Crystal record: KAg2 (Imma)

KAg2 was modelled from CsHg2 (Imma) by replacing Hg by In, then replacing Cs by K, then replacing In by Ag.

Method
We optimised the atoms and lattice with plane-wave r2SCAN, keeping the symmetry. For comparison we relaxed it with the hybrid HSE06, PBEsol and the machine-learned potential PET-OMAD-S.

Computing times, on virtual CPUs of a shared Intel Xeon server
Method | k-points | One run
r2SCAN | 9×9×9 | 2.7 min on 1 CPU
PBEsol | 9×9×9 | 1.8 min on 1 CPU
HISS | 7×7×7 | 66 s on 8 CPUs
HSE06 | 7×7×7 | 71 s on 8 CPUs
PET-OMAD-S | n/a | under 1 s on 1 CPU
One run is the wall time to compute the 6-atom cell from scratch, at fixed geometry with those k-points, plus any analysis of its bands, orbitals and charges, which differs between methods.

HSE06 tends to make a metal's bands too wide and its moments too large, so a GGA is often nearer to measurement. The density of states is a broadened average over interpolated bands, and can be 20% or more from the value at the Fermi level itself.

Structure
data_KAg2
_symmetry_space_group_name_H-M 'Imma'
_symmetry_Int_Tables_number 74
_cell_length_a 4.887
_cell_length_b 8.158
_cell_length_c 7.979
_cell_angle_alpha 90
_cell_angle_beta 90
_cell_angle_gamma 90
loop_
_atom_site_label
_atom_site_fract_x
_atom_site_fract_y
_atom_site_fract_z
K1 0 0.75 0.0697
Ag1 0 0.076 0.3402

Stability
At 0 K, r2SCAN finds no imaginary vibration at the zone centre. In r2SCAN it is unstable against its elements.

Properties
Formation energy (eV/atom): r2SCAN gives 0.082, HSE06 gives 0.093, PBEsol gives 0.146, PET-OMAD-S gives 0.151
Volume per atom (Å³): r2SCAN gives 26.51, HSE06 gives 28.16, PBEsol gives 25.57, PET-OMAD-S gives 25.61
Bulk modulus (GPa): HSE06 gives 24, PBEsol gives 33, PET-OMAD-S gives 31
Density of states at E_F (states/eV per atom): r2SCAN gives 0.31, HSE06 gives 0.31, PBEsol gives 0.33
Shear modulus (GPa): HSE06 gives 10, PBEsol gives 12, PET-OMAD-S gives 11
Debye temperature from elasticity (K): HSE06 gives 157, PBEsol gives 168, PET-OMAD-S gives 163
Highest phonon at Γ (cm⁻¹): r2SCAN gives 139, HSE06 gives 131, PBEsol gives 143, PET-OMAD-S gives 142

It has no band gap in r2SCAN. It has none in HISS or HSE06 either.